Crystal record: Cr2Nb4C3 (P-3m1)

Cr2Nb4C3 was modelled from Ta2Nb4C3 (P-3m1; itself made from Nb2C by substitution) by replacing Ta by Cr.

The geometry is from PBE (VASP, 520 eV cutoff) under symmetry constraints. Values from the machine-learned potential PET-OMat-S follow a separate relaxation.

Computing times, on virtual CPUs of a shared server
Method | k-points | One run
PBE (VASP) | 12×12×2 | 3.2 min on 1 CPU
r2SCAN (VASP) | 12×12×2 | 2.2 min on 4 CPUs
PET-OMat-S | n/a | under 1 s on 1 CPU
One run is the wall time to compute the 9-atom cell from scratch, at fixed geometry with those k-points, plus any analysis of its bands, orbitals and charges, which differs between methods.

The density of states is a broadened average over interpolated bands, and can be 20% or more from the value at the Fermi level itself. In a related crystal, the density of states at E_F still moved on a denser k-mesh. The properties listed below are for a state with no moment on Cr. The formation energy's elemental references include diamond-cubic C.

The crystal is trigonal (P-3m1). Its primitive cell in extended XYZ format, in Å:
9
Lattice="2.6519 0 -1.5311 -2.6519 0 -1.5311 0 14.1804 0" pbc="T T T"
C 0 12.157 0
C 0 2.023 0
C 0 7.09 0
Nb 0.884 5.828 -1.531
Nb -0.884 3.3 -1.531
Nb 0.884 10.88 -1.531
Nb -0.884 8.352 -1.531
Cr 0.884 1.064 -1.531
Cr -0.884 13.116 -1.531

At 0 K, PET-OMat-S finds no imaginary vibration in a supercell of 36 atoms.

Formation energy (eV/atom): PBE gives −0.317, PET-OMat-S gives −0.288
Volume per atom (Å³): PBE gives 12.80, PET-OMat-S gives 12.91
Bulk modulus (GPa): PET-OMat-S gives 203
Density of states at E_F (states/eV per atom): PBE gives 0.67

It has no band gap in PBE, and the states at the Fermi level are mainly Cr d and Nb d.